Computed properties of Ga2Al2PSbAs2 (Fmm2)

Ga2Al2PSbAs2 was built from Ga2Al2PAs3 (Fmm2; itself made from AlAs by substitution) by replacing 33.3% of the As by Sb in an ordered pattern.

Our DFT code relaxed the cell in r2SCAN, with our DFT code's soft PAW datasets, plane waves to 500 eV, Gaussian smearing of 0.02 eV. A copy was also relaxed with the hybrid HSE06 (VASP) and PBEsol (our DFT code).

Computing times, on virtual CPUs of a shared AMD EPYC server
Method | k-points | One run
r2SCAN (our DFT code) | 5×5×5 | 65 s on 1 CPU
PBEsol (our DFT code) | 5×5×5 | 33 s on 1 CPU
MS2 (GPAW) | 5×5×5 | not given
HSE06 (VASP) | 3×3×3 | not given
revPBE0+SOC (our DFT code) | 3×3×3 | 4.5 min on 2 CPUs
One run is the wall time to compute the 8-atom cell from scratch, at fixed geometry with those k-points, plus any analysis of its bands, orbitals and charges, which differs between methods. Semilocal runs correct the energies, forces and stresses of HSE06 (VASP) and revPBE0+SOC (our DFT code) for a coarse k-mesh, and a single run's time leaves them out.

Spin-orbit coupling is left out of the properties listed below, though the crystal holds Sb. The formation energy's elemental references include orthorhombic P. The HSE06 k-mesh is coarse, which can put its gap about 0.05 eV off.

data_Ga2Al2PSbAs2
_symmetry_space_group_name_H-M 'Fmm2'
_symmetry_Int_Tables_number 42
_cell_length_a 8.127
_cell_length_b 8.129
_cell_length_c 11.436
_cell_angle_alpha 90
_cell_angle_beta 90
_cell_angle_gamma 90
loop_
_atom_site_label
_atom_site_fract_x
_atom_site_fract_y
_atom_site_fract_z
Al1 0 0.2692 0.2524
P1 0 0 0.6244
Ga1 0.2329 0 0.498
Sb1 0 0 0.1256
As1 0.25 0.25 0.3746

At 0 K, r2SCAN finds no imaginary vibration at the zone centre. Its r2SCAN energy of mixing from Ga2Al2PAs3 and Ga2Al2PSb3 in the Fmm2 structure is +12 meV/atom.

Property | Method and value
Band gap (eV) | r2SCAN gives 1.14, HSE06 gives 1.52, PBEsol gives 0.75
Formation energy (eV/atom) | r2SCAN gives −0.467, HSE06 gives −0.472, PBEsol gives −0.319
Volume per atom (Å³) | r2SCAN gives 23.61, HSE06 gives 23.64, PBEsol gives 23.47
Mean static permittivity | r2SCAN gives 12.2

In r2SCAN the gap is indirect; the valence edge is mainly As p and Sb p; the conduction edge is mainly Ga s and As s. MS1 in the program VASP has no result, as its relaxation didn't settle in 14 steps.